Crystal record: Mg2CdZnTeSe3 (Pmm2)

This crystal was built from Mg2CdZnTe4 (Pmm2; itself made from MgCdTe2 by substitution) by replacing 75% of the Te by Se in an ordered pattern.

Method
r2SCAN: meta-GGA DFT (our DFT code), gave the structure
G0W0@HSE06: many-body GW (VASP), at the r2SCAN geometry
PBEsol: plane-wave DFT (our DFT code), relaxed for itself

Computing times, on virtual CPUs of a shared AMD EPYC server
Method | k-points | One run
r2SCAN (our DFT code) | 6×3×4 | 64 s on 1 CPU
PBEsol (our DFT code) | 6×3×4 | 32 s on 1 CPU
HSE06 (VASP) | 4×2×3 | not given
G0W0@HSE06 (VASP) | 3×2×2 | not given
evGW0@r2SCAN (VASP) | 3×2×2 | not given
One run is the wall time to compute the 8-atom cell from scratch, at fixed geometry with those k-points, plus any analysis of its bands, orbitals and charges, which differs between methods. Semilocal runs correct the energies, forces and stresses of HSE06 (VASP) for a coarse k-mesh, and a single run's time leaves them out.

The G0W0@HSE06 gap is rough, as its basis and k-mesh aren't fully converged. Spin-orbit coupling is left out of the properties listed below, though the crystal holds Te.

Structure
{"space_group": "Pmm2 (No. 25)", "abc_angstrom": [4.286, 8.522, 6.045], "angles": [90, 90, 90], "sites": [["Mg", "2h", 0.5, 0.2549, 0.488], ["Zn", "1a", 0, 0, 0.026], ["Cd", "1b", 0, 0.5, 0.9918], ["Te", "1c", 0.5, 0, 0.7735], ["Se", "2g", 0, 0.2442, 0.2503], ["Se", "1d", 0.5, 0.5, 0.7321]]}

Stability
At 0 K, r2SCAN finds no imaginary vibration at the zone centre. Its r2SCAN energy of mixing from Mg2CdZnTe4 and Mg2CdZnSe4 in the Pmm2 structure is +7 meV/atom.

Properties
Property | Method and value
Band gap (eV) | r2SCAN gives 1.89, G0W0@HSE06 gives 2.87, PBEsol gives 1.32
Formation energy (eV/atom) | r2SCAN gives −1.037, PBEsol gives −0.821
Volume per atom (Å³) | r2SCAN gives 27.60, PBEsol gives 27.18
Mean static permittivity | r2SCAN gives 8.4, PBEsol gives 9.1

In r2SCAN the gap is direct; the valence edge is mainly Te p and Se p; the conduction edge is mainly Cd s, Mg s and Se s. The self-consistent evGW0@r2SCAN in the program VASP gives a band gap of 2.85 eV.